Relaxed structures: Ca4PbTe5

Films of Ca4PbTe5 were cut with (001), (100) or (110) faces. Each has the bulk's composition, and bare surfaces. Indices refer to the conventional cell of the ordered crystal (I4/mmm). On the cubic axes of the simpler crystal in which Ca and Pb aren't told apart, (001) is of the type {100}, (100) is of the type {110} and (110) is of the type {100}. The in-plane lattice was held at the bulk's, and all atoms relaxed.

The (001) surface of Ca4PbTe5 (I4/mmm), 15.8 Å film, relaxed in HSE06:
10
Lattice="4.5338 0 0 0 4.5338 0 0 0 25.7242" pbc="T T F"
Te 0 0 6.354
Ca 2.267 2.267 6.536
Ca 0 0 9.589
Te 2.267 2.267 9.636
Te 0 0 12.862
Pb 2.267 2.267 12.862
Ca 0 0 16.135
Te 2.267 2.267 16.088
Ca 2.267 2.267 19.188
Te 0 0 19.37

The (001) surface of Ca4PbTe5 (I4/mmm), 15.8 Å film, relaxed in PBEsol:
10
Lattice="4.4762 0 0 0 4.4762 0 0 0 25.7242" pbc="T T F"
Te 0 0 6.44
Ca 2.238 2.238 6.61
Ca 0 0 9.632
Te 2.238 2.238 9.674
Te 0 0 12.862
Pb 2.238 2.238 12.862
Ca 0 0 16.092
Te 2.238 2.238 16.05
Ca 2.238 2.238 19.115
Te 0 0 19.285

The (001) surface of Ca4PbTe5 (I4/mmm), 15.8 Å film, relaxed in r2SCAN:
10
Lattice="4.5378 0 0 0 4.5378 0 0 0 25.7242" pbc="T T F"
Te 0 0 6.352
Ca 2.269 2.269 6.528
Ca 0 0 9.586
Te 2.269 2.269 9.627
Te 0 0 12.862
Pb 2.269 2.269 12.862
Ca 0 0 16.138
Te 2.269 2.269 16.097
Ca 2.269 2.269 19.196
Te 0 0 19.372

The (001) surface of Ca4PbTe5 (I4/mmm), 15.8 Å film, relaxed in r2SCAN+rVV10:
10
Lattice="4.5122 0 0 0 4.5122 0 0 0 25.7242" pbc="T T F"
Te 0 0 6.386
Ca 2.256 2.256 6.554
Ca 0 0 9.608
Te 2.256 2.256 9.646
Te 0 0 12.862
Pb 2.256 2.256 12.862
Ca 0 0 16.116
Te 2.256 2.256 16.078
Ca 2.256 2.256 19.17
Te 0 0 19.339

The (100) surface of Ca4PbTe5 (I4/mmm), 9.0 Å film, relaxed in HSE06:
40
Lattice="32.0915 0 0 0 4.5338 0 0 0 19.7143" pbc="T T F"
Te 12.623 2.267 6.209
Te 19.469 2.267 6.209
Pb 16.046 2.267 6.318
Te 6.363 2.267 6.414
Te 25.728 2.267 6.414
Te 0 2.267 6.507
Ca 9.555 2.267 6.748
Ca 22.536 2.267 6.748
Ca 3.305 2.267 6.96
Ca 28.786 2.267 6.96
Ca 12.802 0 8.275
Te 16.046 0 8.348
Ca 19.289 0 8.275
Pb 0 0 8.608
Ca 6.438 0 8.569
Ca 25.653 0 8.569
Te 9.607 0 8.79
Te 22.485 0 8.79
Te 3.22 0 8.967
Te 28.871 0 8.967
Te 12.825 2.267 10.748
Te 19.266 2.267 10.748
Te 6.439 2.267 10.924
Te 25.652 2.267 10.924
Ca 9.607 2.267 11.146
Pb 16.046 2.267 11.107
Ca 22.484 2.267 11.146
Te 0 2.267 11.367
Ca 3.243 2.267 11.439
Ca 28.848 2.267 11.439
Ca 12.741 0 12.754
Ca 19.351 0 12.754
Ca 6.491 0 12.967
Ca 25.601 0 12.967
Te 16.046 0 13.207
Te 9.683 0 13.301
Te 22.409 0 13.301
Pb 0 0 13.397
Te 3.423 0 13.505
Te 28.668 0 13.505

The (110) surface of Ca4PbTe5 (I4/mmm), 9.5 Å film, relaxed in HSE06:
30
Lattice="16.3629 0.0007 0 -1.2565 6.2874 0 0 0 19.3303" pbc="T T F"
Te 0 0 6.396
Te 6.294 1.258 6.412
Te 12.532 2.504 6.442
Te 2.575 3.784 6.442
Te 8.812 5.03 6.412
Ca 3.165 0.633 6.581
Ca 9.407 1.88 6.582
Pb -0.628 3.144 6.564
Ca 5.699 4.408 6.582
Ca 11.941 5.656 6.581
Pb 0 0 9.665
Te 3.178 0.635 9.665
Ca 6.312 1.261 9.665
Te 9.424 1.883 9.665
Ca 12.551 2.508 9.665
Te -0.628 3.144 9.665
Ca 2.555 3.78 9.665
Te 5.682 4.405 9.665
Ca 8.795 5.027 9.665
Te 11.928 5.653 9.665
Ca 3.165 0.633 12.749
Ca 9.407 1.88 12.749
Ca 5.699 4.408 12.749
Ca 11.941 5.656 12.749
Pb -0.628 3.144 12.766
Te 0 0 12.935
Te 6.294 1.258 12.919
Te 12.532 2.504 12.889
Te 2.575 3.784 12.889
Te 8.812 5.03 12.919

The (110) surface of Ca4PbTe5 (I4/mmm), 9.5 Å film, relaxed in PBEsol:
30
Lattice="16.1518 0 0 -1.2405 6.2076 0 0 0 19.3303" pbc="T T F"
Te 0 0 6.433
Te 6.213 1.242 6.458
Te 12.366 2.471 6.481
Te 2.545 3.736 6.481
Te 8.698 4.966 6.458
Ca 3.126 0.625 6.615
Ca 9.285 1.855 6.617
Pb -0.62 3.104 6.595
Ca 5.626 4.352 6.617
Ca 11.786 5.583 6.615
Pb 0 0 9.665
Te 3.141 0.628 9.665
Ca 6.233 1.246 9.665
Te 9.305 1.86 9.665
Ca 12.393 2.477 9.665
Te -0.62 3.104 9.665
Ca 2.518 3.731 9.665
Te 5.606 4.348 9.665
Ca 8.678 4.962 9.665
Te 11.77 5.58 9.665
Ca 3.126 0.625 12.715
Ca 9.285 1.855 12.713
Pb -0.62 3.104 12.736
Ca 5.626 4.352 12.713
Ca 11.786 5.583 12.715
Te 12.366 2.471 12.849
Te 2.545 3.736 12.849
Te 0 0 12.897
Te 6.213 1.242 12.872
Te 8.698 4.966 12.872

The (110) surface of Ca4PbTe5 (I4/mmm), 9.5 Å film, relaxed in r2SCAN:
30
Lattice="16.3744 0.0001 0 -1.2576 6.293 0 0 0 19.3303" pbc="T T F"
Te 0 0 6.386
Te 6.3 1.259 6.413
Te 12.536 2.505 6.441
Te 2.581 3.788 6.441
Te 8.817 5.034 6.413
Ca 3.17 0.633 6.578
Ca 9.414 1.881 6.58
Pb -0.629 3.146 6.558
Ca 5.703 4.412 6.58
Ca 11.947 5.66 6.578
Pb 0 0 9.665
Te 3.186 0.637 9.665
Ca 6.318 1.263 9.665
Te 9.431 1.885 9.665
Ca 12.559 2.51 9.665
Te -0.629 3.146 9.665
Ca 2.558 3.783 9.665
Te 5.686 4.408 9.665
Ca 8.799 5.031 9.665
Te 11.931 5.656 9.665
Ca 3.17 0.633 12.752
Ca 9.414 1.881 12.751
Pb -0.629 3.146 12.772
Ca 5.703 4.412 12.751
Ca 11.947 5.66 12.752
Te 0 0 12.944
Te 6.3 1.259 12.917
Te 12.536 2.505 12.889
Te 2.581 3.788 12.889
Te 8.817 5.034 12.917

The (110) surface of Ca4PbTe5 (I4/mmm), 9.5 Å film, relaxed in r2SCAN+rVV10:
30
Lattice="16.2831 0.0003 0 -1.2505 6.2575 0 0 0 19.3303" pbc="T T F"
Te 0 0 6.403
Te 6.264 1.252 6.427
Te 8.769 5.006 6.427
Te 12.468 2.492 6.455
Te 2.565 3.766 6.455
Ca 3.15 0.629 6.586
Ca 9.362 1.871 6.587
Pb -0.625 3.129 6.572
Ca 5.671 4.387 6.587
Ca 11.883 5.628 6.586
Pb 0 0 9.665
Te 3.167 0.633 9.665
Ca 6.282 1.255 9.665
Te 9.379 1.874 9.665
Ca 12.491 2.496 9.665
Te -0.625 3.129 9.665
Ca 2.542 3.762 9.665
Te 5.653 4.383 9.665
Ca 8.75 5.002 9.665
Te 11.866 5.625 9.665
Ca 3.15 0.629 12.745
Ca 9.362 1.871 12.743
Ca 5.671 4.387 12.743
Ca 11.883 5.628 12.745
Pb -0.625 3.129 12.759
Te 0 0 12.927
Te 6.264 1.252 12.903
Te 12.468 2.492 12.876
Te 2.565 3.766 12.876
Te 8.769 5.006 12.903
